Crystal record: TlGaSeTe (R3m)

TlGaSeTe was derived from InGaSeTe (R3m; itself made from InSe by substitution) by replacing In by Tl.

How was it computed?
PBE+D3(BJ): plane-wave DFT (VASP), gave the structure
LDA: plane-wave DFT (GPAW), relaxed for itself

Computing times, on virtual CPUs of a shared server
Method | k-points | One run
PBE+D3(BJ) (VASP) | 10×10×10 | not given
LDA (GPAW) | 10×10×10 | 5.5 min on 2 CPUs
HSE06@PBE (GPAW) | 6×6×6 | 22 min on 2 CPUs
One run is the wall time to compute the 4-atom cell from scratch, at fixed geometry with those k-points, plus any analysis of its bands, orbitals and charges, which differs between methods.

Spin-orbit coupling is left out of the properties listed below, though the crystal holds Te and Tl.

Where are the atoms?
data_TlGaSeTe
_symmetry_space_group_name_H-M 'R3m'
_symmetry_Int_Tables_number 160
_cell_length_a 4.09
_cell_length_b 4.09
_cell_length_c 24.551
_cell_angle_alpha 90
_cell_angle_beta 90
_cell_angle_gamma 120
loop_
_atom_site_label
_atom_site_fract_x
_atom_site_fract_y
_atom_site_fract_z
Ga1 0 0 0.1161
Se1 0 0 0.8244
Tl1 0 0 0.0084
Te1 0 0 0.6087

What does the calculation predict?
Band gap (eV): PBE+D3(BJ) gives 0.09
Formation energy (eV/atom): PBE+D3(BJ) gives −0.189, LDA gives −0.212
Volume per atom (Å³): PBE+D3(BJ) gives 29.63, LDA gives 28.01

The PBE+D3(BJ) gap is so narrow that the bands may be crossed or inverted.